Relaxed structures: BeTe

In BeTe, one Te atom in 26 was replaced by As, Se or Bi. All runs used one cell of 52 atoms, in which the atoms and the lattice relaxed.

BeTe (R-3m), relaxed in rVV10:
{"group": "R-3m", "cell": {"a": 3.981, "c": 20.794}, "sites": [["Be", "6c", 0, 0, 0.1274], ["Te", "6c", 0, 0, 0.2496]]}

As substituting for Te in BeTe (R-3m), 1 in 26, relaxed in r2SCAN+D3(BJ):
{"group": "R3", "cell": {"a": 14.12, "c": 20.837}, "sites": [["As", "3a", 0, 0, 0.0915], ["Be", "3a", 0, 0, 0.7177], ["Be", "3a", 0, 0, 0.9842], ["Be", "9b", 0.0253, 0.4352, 0.3846], ["Be", "9b", 0.0267, 0.4383, 0.6415], ["Be", "9b", 0.0467, 0.8826, 0.0529], ["Be", "9b", 0.0514, 0.8721, 0.3072], ["Be", "9b", 0.1004, 0.7411, 0.3839], ["Be", "9b", 0.1037, 0.7423, 0.6418], ["Be", "9b", 0.1801, 0.0516, 0.6417], ["Be", "9b", 0.1815, 0.0524, 0.383], ["Te", "3a", 0, 0, 0.5976], ["Te", "9b", 0.0253, 0.4353, 0.2643], ["Te", "9b", 0.0281, 0.4385, 0.7611], ["Te", "9b", 0.0507, 0.873, 0.9306], ["Te", "9b", 0.0517, 0.872, 0.4273], ["Te", "9b", 0.102, 0.7428, 0.2638], ["Te", "9b", 0.1052, 0.7433, 0.7613], ["Te", "9b", 0.1796, 0.0515, 0.263], ["Te", "9b", 0.1799, 0.0525, 0.7616]]}

As substituting for Te in BeTe (R-3m), 1 in 26, relaxed in rVV10:
{"group": "R3", "cell": {"a": 14.259, "c": 20.819}, "sites": [["As", "3a", 0, 0, 0.0945], ["Be", "3a", 0, 0, 0.7181], ["Be", "3a", 0, 0, 0.9861], ["Be", "9b", 0.0255, 0.4352, 0.385], ["Be", "9b", 0.0264, 0.4381, 0.641], ["Be", "9b", 0.0464, 0.883, 0.0538], ["Be", "9b", 0.0514, 0.8721, 0.3064], ["Be", "9b", 0.1004, 0.7411, 0.3841], ["Be", "9b", 0.1035, 0.7423, 0.6414], ["Be", "9b", 0.18, 0.0517, 0.6412], ["Be", "9b", 0.1816, 0.0525, 0.383], ["Te", "3a", 0, 0, 0.5964], ["Te", "9b", 0.0254, 0.4354, 0.2632], ["Te", "9b", 0.028, 0.4383, 0.7621], ["Te", "9b", 0.0506, 0.8734, 0.9301], ["Te", "9b", 0.0517, 0.8721, 0.428], ["Te", "9b", 0.102, 0.7428, 0.2626], ["Te", "9b", 0.1052, 0.7434, 0.7624], ["Te", "9b", 0.1796, 0.0515, 0.2616], ["Te", "9b", 0.1799, 0.0527, 0.7625]]}

Se substituting for Te in BeTe (R-3m), 1 in 26, relaxed in r2SCAN+D3(BJ):
{"group": "R3", "cell": {"a": 14.172, "c": 20.791}, "sites": [["Be", "3a", 0, 0, 0.7185], ["Be", "3a", 0, 0, 0.9739], ["Be", "9b", 0.0259, 0.4353, 0.3852], ["Be", "9b", 0.0259, 0.4363, 0.6407], ["Be", "9b", 0.0487, 0.8775, 0.0516], ["Be", "9b", 0.0514, 0.8718, 0.3079], ["Be", "9b", 0.1005, 0.7419, 0.3853], ["Be", "9b", 0.1033, 0.7437, 0.641], ["Be", "9b", 0.1796, 0.0516, 0.6412], ["Be", "9b", 0.1808, 0.0528, 0.3852], ["Se", "3a", 0, 0, 0.0832], ["Te", "3a", 0, 0, 0.5978], ["Te", "9b", 0.0259, 0.4358, 0.2643], ["Te", "9b", 0.0287, 0.4387, 0.7616], ["Te", "9b", 0.0513, 0.8717, 0.9305], ["Te", "9b", 0.0521, 0.8723, 0.4286], ["Te", "9b", 0.1022, 0.7432, 0.2646], ["Te", "9b", 0.1058, 0.7435, 0.7617], ["Te", "9b", 0.1792, 0.0512, 0.2644], ["Te", "9b", 0.1799, 0.0526, 0.7618]]}

Se substituting for Te in BeTe (R-3m), 1 in 26, relaxed in rVV10:
{"group": "R3", "cell": {"a": 14.311, "c": 20.768}, "sites": [["Be", "3a", 0, 0, 0.7189], ["Be", "3a", 0, 0, 0.9742], ["Be", "9b", 0.0257, 0.4361, 0.6402], ["Be", "9b", 0.0259, 0.4352, 0.3857], ["Be", "9b", 0.0486, 0.8775, 0.0525], ["Be", "9b", 0.0513, 0.8718, 0.3072], ["Be", "9b", 0.1004, 0.7418, 0.3857], ["Be", "9b", 0.1032, 0.7438, 0.6405], ["Be", "9b", 0.1795, 0.0516, 0.6406], ["Be", "9b", 0.1807, 0.0528, 0.3854], ["Se", "3a", 0, 0, 0.085], ["Te", "3a", 0, 0, 0.5966], ["Te", "9b", 0.0259, 0.4358, 0.2632], ["Te", "9b", 0.0286, 0.4385, 0.7626], ["Te", "9b", 0.0512, 0.8718, 0.9298], ["Te", "9b", 0.0521, 0.8723, 0.4294], ["Te", "9b", 0.1022, 0.7432, 0.2634], ["Te", "9b", 0.1058, 0.7436, 0.7629], ["Te", "9b", 0.1792, 0.0511, 0.263], ["Te", "9b", 0.18, 0.0526, 0.7629]]}

Bi substituting for Te in BeTe (R-3m), 1 in 26, relaxed in r2SCAN+D3(BJ):
{"group": "R3", "cell": {"a": 14.175, "c": 20.898}, "sites": [["Be", "3a", 0, 0, 0.0143], ["Be", "3a", 0, 0, 0.2826], ["Be", "9b", 0.0259, 0.59, 0.9496], ["Be", "9b", 0.0271, 0.5907, 0.6925], ["Be", "9b", 0.0513, 0.1797, 0.616], ["Be", "9b", 0.0514, 0.1797, 0.3593], ["Be", "9b", 0.1022, 0.3585, 0.9493], ["Be", "9b", 0.1045, 0.3605, 0.692], ["Be", "9b", 0.1756, 0.1256, 0.9506], ["Be", "9b", 0.1797, 0.1282, 0.6924], ["Bi", "3a", 0, 0, 0.892], ["Te", "3a", 0, 0, 0.4026], ["Te", "9b", 0.0253, 0.5899, 0.0695], ["Te", "9b", 0.0262, 0.5899, 0.5729], ["Te", "9b", 0.0514, 0.1795, 0.2393], ["Te", "9b", 0.0518, 0.18, 0.7356], ["Te", "9b", 0.1021, 0.3585, 0.0692], ["Te", "9b", 0.1037, 0.3599, 0.5726], ["Te", "9b", 0.177, 0.1265, 0.0695], ["Te", "9b", 0.1798, 0.1285, 0.5724]]}

Bi substituting for Te in BeTe (R-3m), 1 in 26, relaxed in rVV10:
{"group": "R3", "cell": {"a": 14.318, "c": 20.873}, "sites": [["Be", "3a", 0, 0, 0.0134], ["Be", "3a", 0, 0, 0.2822], ["Be", "9b", 0.0259, 0.5899, 0.9493], ["Be", "9b", 0.027, 0.5908, 0.6932], ["Be", "9b", 0.0512, 0.1796, 0.6152], ["Be", "9b", 0.0514, 0.1797, 0.3599], ["Be", "9b", 0.1023, 0.3586, 0.9489], ["Be", "9b", 0.1046, 0.3608, 0.6925], ["Be", "9b", 0.1753, 0.1253, 0.9507], ["Be", "9b", 0.1798, 0.1282, 0.6926], ["Bi", "3a", 0, 0, 0.8898], ["Te", "3a", 0, 0, 0.4038], ["Te", "9b", 0.0252, 0.5897, 0.0707], ["Te", "9b", 0.0263, 0.59, 0.5721], ["Te", "9b", 0.0514, 0.1795, 0.2383], ["Te", "9b", 0.0519, 0.1802, 0.7364], ["Te", "9b", 0.1021, 0.3585, 0.0704], ["Te", "9b", 0.1038, 0.3602, 0.5717], ["Te", "9b", 0.1768, 0.1263, 0.0708], ["Te", "9b", 0.1799, 0.1286, 0.5711]]}
